Cu6InSb (P-6m2)

This crystal was built from Pd6InSb (P-6m2) by replacing Pd by Cu.

How was it computed?
We optimised the atoms and lattice with plane-wave r2SCAN in our DFT code, keeping the symmetry. For comparison we relaxed it with PBEsol (our DFT code).

Computing times, on virtual CPUs of a shared AMD EPYC server
Method | k-points | One run
r2SCAN (our DFT code) | 7×7×8 | 60 s on 1 CPU
PBEsol (our DFT code) | 7×7×8 | 36 s on 1 CPU
OFR2 (VASP) | 7×7×8 | not given
MS2 (GPAW) | 7×7×8 | not given
HSE06 (our DFT code) | 6×6×7 | 2.3 min on 6 CPUs
One run is the wall time to compute the 8-atom cell from scratch, at fixed geometry with those k-points, plus any analysis of its bands, orbitals and charges, which differs between methods.

The resistivity is only the part that phonons cause in a perfect, ordered crystal, by the Boltzmann equation with harmonic phonons and no thermal expansion. In tests, half of 74 compounds measured 1.1 to 2 times r2SCAN's value, or 1.2 to 2.1 times PBEsol's, in part from their defects. A quarter measured more, carbides often several times as much, and a few about a third less than was computed. The mean over directions is the inverse of the mean conductivity, and is near a polycrystal's value.

Where are the atoms?
data_Cu6InSb
_symmetry_space_group_name_H-M 'P-6m2'
_symmetry_Int_Tables_number 187
_cell_length_a 5.548
_cell_length_b 5.548
_cell_length_c 4.244
_cell_angle_alpha 90
_cell_angle_beta 90
_cell_angle_gamma 120
loop_
_atom_site_label
_atom_site_fract_x
_atom_site_fract_y
_atom_site_fract_z
Cu1 0.1804 0.3608 0
Cu2 0.022 0.511 0.5
In1 0.6667 0.3333 0
Sb1 0 0 0.5

What does the calculation predict?
Property | r2SCAN | PBEsol
Formation energy (eV/atom) | 0.043 | 0.028
Volume per atom (Å³) | 14.14 | 13.90
Resistivity from phonons at 300 K (mean over directions), in μΩ cm | 11.0 | 9.9
Bulk modulus (GPa) | n/a | 123

It has no band gap in r2SCAN. It has none in HSE06 either.

What is known of its stability?
At 0 K, r2SCAN finds no imaginary vibration in a supercell of 96 atoms. In r2SCAN it is unstable against its elements.